Orthorhombic BaFeF4 from first principles

The starting structure is Materials Project mp-554451.

Method
VASP relaxed the atoms and the lattice in PBE+U, with PBE PAW potentials (F, Fe_pv, Ba_sv_GW), a 520 eV cutoff, Gaussian smearing of 0.05 eV, U = 5.3 eV on Fe d and 4×3×3 k-points along the computed cell's own vectors. r2SCAN was run once at that geometry, with no U, from the same starting spins. The spins are collinear and spin–orbit coupling is left out, so no moment has an orbital part. An atom's moment is the part within a sphere round it, so the atoms' moments needn't add up to the cell's. In a test, such moments on V to Ni lay typically 0.2 to 0.4 μB from measured ordered moments. In a test, a search of spin orders like the one below ended with antiparallel spins for three in four known antiferromagnets, and with parallel ones for seven in eight ferromagnets.

Computing times, on virtual CPUs of a shared Intel Xeon server
Method | k-points | Work | Runs | Total CPU time
PBE+U (VASP) | 4×3×3 | 1 cell of 24 atoms, relaxed | 11 | 20 h
r2SCAN (VASP) | 4×3×3 | 1 cell of 24 atoms, fixed geometry | 1 | 2.9 h
A total includes any relaxation, mostly from another method's geometry, and further runs for band edges, spin states, other properties or references, whose cells and meshes can differ.

The PBE+U formation energy is against the pure elements, each relaxed by the same method but with no U on Fe. It includes the fitted corrections of Wang et al. (2021) that the Materials Project uses: −0.462 eV for each F and −2.256 eV for each Fe. In a test on known compounds, such values lay typically 0.05 eV per atom from measured enthalpies, and over 0.18 in one case of ten. It doesn't show whether the crystal is stable against other compounds.

Structure
The crystal is orthorhombic (Cmc21). Its 24-atom cell in fractional coordinates:
a, b, c = 5.857, 7.933, 8.579 Å; α, β, γ = 74.32°, 90°, 90°
F 0.4805 0.1683 0.4579
F 0.9805 0.8317 0.0421
F 0.1465 0.0662 0.2335
F 0.6465 0.9338 0.2665
F 0.7981 0.6037 0.3491
F 0.2981 0.3963 0.1509
F 0.271 0.6606 0.3348
F 0.771 0.3394 0.1652
F 0.4805 0.1683 0.9579
F 0.9805 0.8317 0.5421
F 0.1465 0.0662 0.7335
F 0.6465 0.9338 0.7665
F 0.7981 0.6037 0.8491
F 0.2981 0.3963 0.6509
F 0.271 0.6606 0.8348
F 0.771 0.3394 0.6652
Fe 0.4941 0.1709 0.2073
Fe 0.9941 0.8291 0.2927
Fe 0.4941 0.1709 0.7073
Fe 0.9941 0.8291 0.7927
Ba 0.0374 0.3095 0.4226
Ba 0.5374 0.6905 0.0774
Ba 0.0374 0.3095 0.9226
Ba 0.5374 0.6905 0.5774

Spin moments in μB, in the same order of atoms:
PBE+U: 0.00 0.00 −0.01 0.01 −0.02 0.02 −0.02 0.02 0.00 0.00 0.01 −0.01 0.02 −0.02 0.02 −0.02 3.77 −3.77 −3.77 3.77 0.00 0.00 0.00 0.00
r2SCAN: 0.00 0.00 −0.02 0.02 −0.04 0.04 −0.04 0.04 0.00 0.00 0.02 −0.02 0.04 −0.04 0.04 −0.04 3.68 −3.68 −3.68 3.68 0.00 0.00 0.00 0.00

Results
Net spin moment of the 24-atom cell: PBE+U gives 0.00 μB, r2SCAN gives 0.00 μB
Formation energy: PBE+U gives −3.407 eV/atom
Volume: PBE+U gives 15.99 Å³ per atom

In PBE+U the state given has antiparallel spins that cancel, and a gap at the computed k-points. Its spins started with sizes of 5 μB on Fe. The cell was doubled to hold this order. The crystal was first relaxed from a start with parallel spins, and two other patterns of signs were then tried at that geometry. The lower lay 12 meV per atom of Fe below the first state, so it was relaxed in its turn and is the one given. The first had parallel spins, with a net moment of 16.00 μB for this cell. An order that wasn't tried may lie lower. The relaxation kept the symmetry of the atoms and their starting spins. Any distortions of under 0.02 Å were then averaged out.

Experiment
The measured lattice constant a is 4.24 Å (Averdunk and Hoppe, 1988), while PBE+U gives 4.289 Å. The measured lattice constant b is 14.873 Å (Averdunk and Hoppe, 1988), while PBE+U gives 15.276 Å. The measured lattice constant c is 5.834 Å (Averdunk and Hoppe, 1988), while PBE+U gives 5.857 Å.